Relaxed structures: NiSb2

In NiSb2, every Ni atom was replaced by Cr, Fe or Co. Each began in the structure of NiSb2, and the atoms and the lattice relaxed within its symmetry.

CrSb2 (Pnnm), held on the lattice of NiSb2, spin-polarized, relaxed in PBEsol (VASP):
{"group": "Pnnm", "cell": {"a": 5.145, "b": 6.28, "c": 3.833}, "sites": [["Cr", "2a", 0, 0, 0], ["Sb", "4g", 0.2107, 0.36, 0]]}
